Relaxed structures: MnPd

In MnPd, one Pd atom in 16 was replaced by Ag or Pt. All runs used one cell of 32 atoms, in which the atoms and the lattice relaxed.

Ag substituting for Pd in MnPd (Pm-3m), 1 in 16, spin-polarized, relaxed in PBEsol (our DFT code):
{"group": "Fm-3m", "cell": {"a": 12.231}, "sites": [["Ag", "4b", 0, 0, 0.5], ["Mn", "32f", 0.1248, 0.1248, 0.1248], ["Mn", "32f", 0.1266, 0.1266, 0.3734], ["Pd", "4a", 0, 0, 0], ["Pd", "8c", 0.25, 0.25, 0.25], ["Pd", "24d", 0, 0.25, 0.25], ["Pd", "24e", 0, 0, 0.2503]]}

Ag substituting for Pd in MnPd (Pm-3m), 1 in 16, spin-polarized, relaxed in r2SCAN (VASP):
{"group": "Fm-3m", "cell": {"a": 12.467}, "sites": [["Ag", "4b", 0, 0, 0.5], ["Mn", "32f", 0.1248, 0.1248, 0.1248], ["Mn", "32f", 0.1268, 0.1268, 0.3732], ["Pd", "4a", 0, 0, 0], ["Pd", "8c", 0.25, 0.25, 0.25], ["Pd", "24d", 0, 0.25, 0.25], ["Pd", "24e", 0, 0, 0.2507]]}

Pt substituting for Pd in MnPd (Pm-3m), 1 in 16, spin-polarized, relaxed in PBEsol (our DFT code):
{"group": "Fm-3m", "cell": {"a": 12.202}, "sites": [["Mn", "32f", 0.1248, 0.1248, 0.3752], ["Mn", "32f", 0.1251, 0.1251, 0.1251], ["Pd", "4a", 0, 0, 0], ["Pd", "8c", 0.25, 0.25, 0.25], ["Pd", "24d", 0, 0.25, 0.25], ["Pd", "24e", 0, 0, 0.2496], ["Pt", "4b", 0, 0, 0.5]]}

Pt substituting for Pd in MnPd (Pm-3m), 1 in 16, spin-polarized, relaxed in r2SCAN (VASP):
{"group": "Fm-3m", "cell": {"a": 12.436}, "sites": [["Mn", "32f", 0.1247, 0.1247, 0.3753], ["Mn", "32f", 0.1251, 0.1251, 0.1251], ["Pd", "4a", 0, 0, 0], ["Pd", "8c", 0.25, 0.25, 0.25], ["Pd", "24d", 0, 0.25, 0.25], ["Pd", "24e", 0, 0, 0.2494], ["Pt", "4b", 0, 0, 0.5]]}
